Relaxed structures: Ba2Al

The amount of Sn in Ba2Al was varied, by putting it in place of one Al atom (3-fold site) in cells of 27 and 18 atoms. In each cell the atoms and the lattice relaxed.

Ba2Al (P-62m), relaxed in PBEsol (our DFT code):
{"group": "P-62m", "cell": {"a": 8.755, "c": 5.494}, "sites": [["Al", "1a", 0, 0, 0], ["Al", "2d", "1/3", "2/3", 0.5], ["Ba", "3f", 0, 0.4156, 0], ["Ba", "3g", 0, 0.744, 0.5]]}

Ba2Al (P-62m), relaxed in r2SCAN+SOC (our DFT code):
{"group": "P-62m", "cell": {"a": 8.959, "c": 5.665}, "sites": [["Al", "1a", 0, 0, 0], ["Al", "2d", "1/3", "2/3", 0.5], ["Ba", "3f", 0, 0.4134, 0], ["Ba", "3g", 0, 0.7433, 0.5]]}

Ba2Al (P-62m), relaxed in MS-B86bl (VASP):
{"group": "P-62m", "cell": {"a": 9.011, "c": 5.722}, "sites": [["Al", "1a", 0, 0, 0], ["Al", "2d", "1/3", "2/3", 0.5], ["Ba", "3f", 0, 0.412, 0], ["Ba", "3g", 0, 0.7422, 0.5]]}

Ba2Al (P-62m), relaxed in HSE06 (our DFT code):
{"group": "P-62m", "cell": {"a": 8.953, "c": 5.736}, "sites": [["Al", "1a", 0, 0, 0], ["Al", "2d", "1/3", "2/3", 0.5], ["Ba", "3f", 0, 0.4123, 0], ["Ba", "3g", 0, 0.7425, 0.5]]}

Ba2Al (P-62m), relaxed in optB88-vdW (SIESTA):
{"group": "P-62m", "cell": {"a": 8.829, "c": 5.579}, "sites": [["Al", "1a", 0, 0, 0], ["Al", "2d", "1/3", "2/3", 0.5], ["Ba", "3f", 0, 0.4199, 0], ["Ba", "3g", 0, 0.7462, 0.5]]}

Sn substituting for Al (3-fold site) in Ba2Al (P-62m), 11.1% Sn, relaxed in r2SCAN (our DFT code):
{"group": "R3", "cell": {"a": 15.609, "c": 16.834}, "sites": [["Al", "3a", 0, 0, 0.4977], ["Al", "3a", 0, 0, 0.8362], ["Al", "9b", 0.0002, 0.6654, 0.9998], ["Al", "9b", 0.006, 0.3361, 0.5002], ["Ba", "9b", 0.0788, 0.5728, 0.8322], ["Ba", "9b", 0.0835, 0.8368, 0.4995], ["Ba", "9b", 0.0835, 0.8365, 0.8349], ["Ba", "9b", 0.1924, 0.0566, 0.3286], ["Ba", "9b", 0.1942, 0.4717, 0.3344], ["Ba", "9b", 0.1952, 0.0599, 0.0038], ["Sn", "3a", 0, 0, 0.1657]]}

Sn substituting for Al (3-fold site) in Ba2Al (P-62m), 11.1% Sn, relaxed in PBEsol (our DFT code):
{"group": "R3", "cell": {"a": 15.246, "c": 16.378}, "sites": [["Al", "3a", 0, 0, 0.1693], ["Al", "3a", 0, 0, 0.8311], ["Al", "9b", 0.0015, 0.6679, 0.6665], ["Al", "9b", 0.0051, 0.336, 0.8337], ["Ba", "9b", 0.0787, 0.5739, 0.1658], ["Ba", "9b", 0.0836, 0.8363, 0.168], ["Ba", "9b", 0.0844, 0.8369, 0.8327], ["Ba", "9b", 0.1929, 0.0557, 0.6629], ["Ba", "9b", 0.194, 0.0546, 0.0007], ["Ba", "9b", 0.195, 0.0582, 0.3364], ["Sn", "3a", 0, 0, 0.4994]]}

Sn substituting for Al (3-fold site) in Ba2Al (P-62m), 11.1% Sn, relaxed in r2SCAN+SOC (our DFT code):
{"group": "R3", "cell": {"a": 15.598, "c": 16.842}, "sites": [["Al", "3a", 0, 0, 0.1695], ["Al", "3a", 0, 0, 0.8312], ["Al", "9b", 0.0005, 0.6654, 0.3331], ["Al", "9b", 0.0063, 0.3363, 0.8337], ["Ba", "9b", 0.0787, 0.5726, 0.1655], ["Ba", "9b", 0.0831, 0.8368, 0.8328], ["Ba", "9b", 0.0833, 0.8363, 0.1682], ["Ba", "9b", 0.1925, 0.0566, 0.6619], ["Ba", "9b", 0.1937, 0.4714, 0.6677], ["Ba", "9b", 0.1951, 0.06, 0.3372], ["Sn", "3a", 0, 0, 0.4991]]}

Sn substituting for Al (3-fold site) in Ba2Al (P-62m), 11.1% Sn, relaxed in MS-B86bl (VASP):
{"group": "R3", "cell": {"a": 15.683, "c": 17.011}, "sites": [["Al", "3a", 0, 0, 0.1693], ["Al", "3a", 0, 0, 0.831], ["Al", "9b", 0.0006, 0.6654, 0.3332], ["Al", "9b", 0.006, 0.3357, 0.8337], ["Ba", "9b", 0.0801, 0.573, 0.1655], ["Ba", "9b", 0.083, 0.837, 0.833], ["Ba", "9b", 0.0842, 0.8372, 0.1683], ["Ba", "9b", 0.193, 0.0572, 0.6623], ["Ba", "9b", 0.1943, 0.4709, 0.668], ["Ba", "9b", 0.196, 0.0607, 0.3367], ["Sn", "3a", 0, 0, 0.4973]]}

Sn substituting for Al (3-fold site) in Ba2Al (P-62m), 11.1% Sn, relaxed in HSE06 (our DFT code):
{"group": "R3", "cell": {"a": 15.605, "c": 17.022}, "sites": [["Al", "3a", 0, 0, 0.1696], ["Al", "3a", 0, 0, 0.831], ["Al", "9b", 0.0007, 0.6654, 0.3331], ["Al", "9b", 0.0079, 0.3364, 0.8338], ["Ba", "9b", 0.0793, 0.5717, 0.1652], ["Ba", "9b", 0.0816, 0.8359, 0.8328], ["Ba", "9b", 0.0833, 0.8367, 0.1684], ["Ba", "9b", 0.1924, 0.0567, 0.6616], ["Ba", "9b", 0.1938, 0.4711, 0.6681], ["Ba", "9b", 0.196, 0.061, 0.3372], ["Sn", "3a", 0, 0, 0.4989]]}

Sn substituting for Al (3-fold site) in Ba2Al (P-62m), 11.1% Sn, relaxed in optB88-vdW (SIESTA):
{"group": "R3", "cell": {"a": 15.399, "c": 16.573}, "sites": [["Al", "3a", 0, 0, 0.4973], ["Al", "3a", 0, 0, 0.8365], ["Al", "9b", 0.0018, 0.6681, 0.3332], ["Al", "9b", 0.0054, 0.3362, 0.5003], ["Ba", "9b", 0.0771, 0.5744, 0.8322], ["Ba", "9b", 0.0823, 0.8346, 0.835], ["Ba", "9b", 0.0838, 0.8361, 0.4993], ["Ba", "9b", 0.1918, 0.0531, 0.329], ["Ba", "9b", 0.1925, 0.0517, 0.6676], ["Ba", "9b", 0.1942, 0.056, 0.0035], ["Sn", "3a", 0, 0, 0.1656]]}

Sn substituting for Al (3-fold site) in Ba2Al (P-62m), 16.7% Sn, relaxed in r2SCAN (our DFT code):
{"group": "P-6", "cell": {"a": 9.065, "c": 11.114}, "sites": [["Al", "1b", 0, 0, 0.5], ["Al", "1c", "1/3", "2/3", 0], ["Al", "1d", "1/3", "2/3", 0.5], ["Al", "2i", "2/3", "1/3", 0.2503], ["Ba", "3j", 0.4156, 0.3422, 0], ["Ba", "3k", 0.4125, 0.3372, 0.5], ["Ba", "6l", 0.079, 0.3284, 0.2443], ["Sn", "1a", 0, 0, 0]]}

Sn substituting for Al (3-fold site) in Ba2Al (P-62m), 16.7% Sn, relaxed in PBEsol (our DFT code):
{"group": "P-6", "cell": {"a": 8.849, "c": 10.834}, "sites": [["Al", "1b", 0, 0, 0.5], ["Al", "1c", "1/3", "2/3", 0], ["Al", "1d", "1/3", "2/3", 0.5], ["Al", "2i", "2/3", "1/3", 0.2502], ["Ba", "3j", 0.4172, 0.3436, 0], ["Ba", "3k", 0.4129, 0.337, 0.5], ["Ba", "6l", 0.0814, 0.3296, 0.2457], ["Sn", "1a", 0, 0, 0]]}

Sn substituting for Al (3-fold site) in Ba2Al (P-62m), 16.7% Sn, relaxed in r2SCAN+SOC (our DFT code):
{"group": "P-6", "cell": {"a": 9.054, "c": 11.131}, "sites": [["Al", "1b", 0, 0, 0.5], ["Al", "1c", "1/3", "2/3", 0], ["Al", "1d", "1/3", "2/3", 0.5], ["Al", "2i", "2/3", "1/3", 0.2505], ["Ba", "3j", 0.4155, 0.3419, 0], ["Ba", "3k", 0.4124, 0.3369, 0.5], ["Ba", "6l", 0.0793, 0.3286, 0.2442], ["Sn", "1a", 0, 0, 0]]}

Sn substituting for Al (3-fold site) in Ba2Al (P-62m), 16.7% Sn, relaxed in MS-B86bl (VASP):
{"group": "P-6", "cell": {"a": 9.102, "c": 11.234}, "sites": [["Al", "1b", 0, 0, 0.5], ["Al", "1c", "1/3", "2/3", 0], ["Al", "1d", "1/3", "2/3", 0.5], ["Al", "2i", "2/3", "1/3", 0.2506], ["Ba", "3j", 0.4137, 0.3404, 0], ["Ba", "3k", 0.4115, 0.3365, 0.5], ["Ba", "6l", 0.0786, 0.3297, 0.2449], ["Sn", "1a", 0, 0, 0]]}

Sn substituting for Al (3-fold site) in Ba2Al (P-62m), 16.7% Sn, relaxed in HSE06 (our DFT code):
{"group": "P-6", "cell": {"a": 9.078, "c": 11.194}, "sites": [["Al", "1b", 0, 0, 0.5], ["Al", "1c", "1/3", "2/3", 0], ["Al", "1d", "1/3", "2/3", 0.5], ["Al", "2i", "2/3", "1/3", 0.2509], ["Ba", "3j", 0.4145, 0.3408, 0], ["Ba", "3k", 0.4123, 0.337, 0.5], ["Ba", "6l", 0.0783, 0.3286, 0.2434], ["Sn", "1a", 0, 0, 0]]}

Sn substituting for Al (3-fold site) in Ba2Al (P-62m), 16.7% Sn, relaxed in optB88-vdW (SIESTA):
{"group": "P-6", "cell": {"a": 8.945, "c": 10.949}, "sites": [["Al", "1b", 0, 0, 0.5], ["Al", "1c", "1/3", "2/3", 0], ["Al", "1d", "1/3", "2/3", 0.5], ["Al", "2i", "2/3", "1/3", 0.2504], ["Ba", "3j", 0.4194, 0.3433, 0], ["Ba", "3k", 0.4146, 0.3368, 0.5], ["Ba", "6l", 0.0849, 0.3301, 0.2459], ["Sn", "1a", 0, 0, 0]]}
